Tetragonal Ga2SnTe from first principles

The starting structure is a calculated one from the Alexandria database (agm002831339).

We optimised the atoms and lattice with plane-wave r2SCAN in VASP, keeping the symmetry. We then ran the hybrid HSE06 (VASP) on the result. For comparison we relaxed it with PBEsol (VASP) and the machine-learned potential PET-OMat-S.

Computing times, on virtual CPUs of a shared Intel Xeon server
Method | k-points | One run
r2SCAN (VASP) | 5×5×5 | not given
r2SCAN (GPAW) | 5×5×5 | 5.5 min on 4 CPUs
PBEsol (VASP) | 5×5×5 | not given
MS2 (VASP) | 5×5×5 | not given
HSE06 (VASP) | 3×3×3 | not given
PBE0 (VASP) | 3×3×3 | not given
PET-OMat-S | n/a | under 1 s on 1 CPU
One run is the wall time to compute the 8-atom cell from scratch, at fixed geometry with those k-points, plus any analysis of its bands, orbitals and charges, which differs between methods.

Spin-orbit coupling is left out of the properties listed below, though the crystal holds Te.

The crystal is tetragonal (I-42d). Its primitive cell in extended XYZ format, in Å:
8
Lattice="-3.0966 6.2444 -3.0966 3.0966 6.2444 3.0966 3.0966 -6.2444 -3.0966" pbc="T T T"
Ga 1.548 4.683 -1.663
Ga 1.663 7.805 1.548
Ga 1.548 -1.561 -1.434
Ga 1.434 1.561 -4.645
Sn 0 3.122 -3.097
Sn 0 0 0
Te 3.097 3.122 0
Te 0 6.244 0

Property | Method and value
Band gap (eV) | r2SCAN gives 0.27, HSE06 gives 0.61, PBEsol gives 0.00
Formation energy (eV/atom) | r2SCAN gives −0.187, PBEsol gives −0.112, PET-OMat-S gives −0.156
Volume per atom (Å³) | r2SCAN gives 29.94, PBEsol gives 29.57, PET-OMat-S gives 31.43
Bulk modulus (GPa) | PET-OMat-S gives 35

The r2SCAN gap is so narrow that the bands may be crossed or inverted. PBE0 typically makes a semiconductor's gap 0.5 eV too wide. The hybrid PBE0 in the program VASP disagrees on the band gap, giving 1.15 eV. VdW-DF2 in the program VASP disagrees on the volume per atom, giving 34.93 Å³.

At 0 K, PET-OMat-S finds no imaginary vibration in a supercell of 64 atoms.